Relaxed structures: SiO2

Biaxial strain was applied to SiO2 in the (001) plane. Positive strain is tensile. The atoms and the rest of the lattice relaxed, so that the only stress is the imposed one.

SiO2 (Ima2), +0.5% biaxial strain in the (001) plane, relaxed in PBEsol (GPAW) (doubtful):
{"group": "Ima2", "cell": {"a": 10.043, "b": 8.56, "c": 5.107}, "sites": [["O", "4a", 0, 0, 0.0667], ["O", "4b", 0.25, 0.0919, 0.0286], ["O", "8c", 0.064, 0.2094, 0.7045], ["Si", "8c", 0.095, 0.148, 0.0006]]}

SiO2 (Ima2), +1.5% biaxial strain in the (001) plane, relaxed in PBEsol (GPAW) (doubtful):
{"group": "Ima2", "cell": {"a": 10.142, "b": 8.645, "c": 5.127}, "sites": [["O", "4a", 0, 0, 0.0553], ["O", "4b", 0.25, 0.0892, 0.0255], ["O", "8c", 0.0668, 0.2156, 0.711], ["Si", "8c", 0.0965, 0.1467, 0.0012]]}

SiO2 (Ima2), +1.5% biaxial strain in the (001) plane, other dimensions held, relaxed in PBEsol (GPAW) (doubtful):
{"group": "Ima2", "cell": {"a": 10.142, "b": 8.645, "c": 5.104}, "sites": [["O", "4a", 0, 0, 0.0579], ["O", "4b", 0.25, 0.0889, 0.0271], ["O", "8c", 0.0669, 0.214, 0.7089], ["Si", "8c", 0.0965, 0.1465, 0.0014]]}
